ThSc3 (Pm-3m)

ThSc3 was built from Th (Fm-3m) by replacing 75% of the Th by Sc in an ordered pattern.

Method
We optimised the atoms and lattice with plane-wave r2SCAN in our DFT code, keeping the symmetry. For comparison we relaxed it with PBEsol (our DFT code), the machine-learned potential PET-MAD-S 1.6 and LDA (VASP).

Computing times, on virtual CPUs of a shared Intel Xeon (Granite Rapids) server
Method | k-points | One run
r2SCAN (our DFT code) | 7×7×7 | 31 s on 1 CPU
r2SCAN (VASP) | 7×7×7 | not given
PBEsol (our DFT code) | 7×7×7 | 12 s on 1 CPU
LDA (VASP) | 7×7×7 | not given
r2SCAN+rVV10 (VASP) | 7×7×7 | not given
PET-MAD-S 1.6 | n/a | under 1 s on 1 CPU
One run is the wall time to compute the 4-atom cell from scratch, at fixed geometry with those k-points, plus any analysis of its bands, orbitals and charges, which differs between methods.

The density of states is a broadened average over interpolated bands, and can be 20% or more from the value at the Fermi level itself.

Structure
Cubic, Pm-3m (No. 221), with a = 4.737 Å
Sc 3d (0, 0, 1/2)
Th 1b (1/2, 1/2, 1/2)

Stability
At 0 K, PBEsol finds no imaginary vibration at the zone centre.

Properties
Property | r2SCAN | PBEsol | PET-MAD-S 1.6 | LDA
Formation energy (eV/atom) | 0.014 | 0.026 | 0.018 | 0.019
Volume per atom (Å³) | 26.57 | 25.26 | 26.70 | 24.22
Bulk modulus (GPa) | 53 | 56 | 56 | n/a
Density of states within 0.4 eV of E_F (states/eV per atom) | 1.39 | 1.46 | n/a | 1.41
Shear modulus (GPa) | 32 | 32 | 21 | n/a
Debye temperature from elasticity (K) | 263 | 259 | 213 | n/a

It has no band gap in r2SCAN, and the states at the Fermi level are mainly Sc d.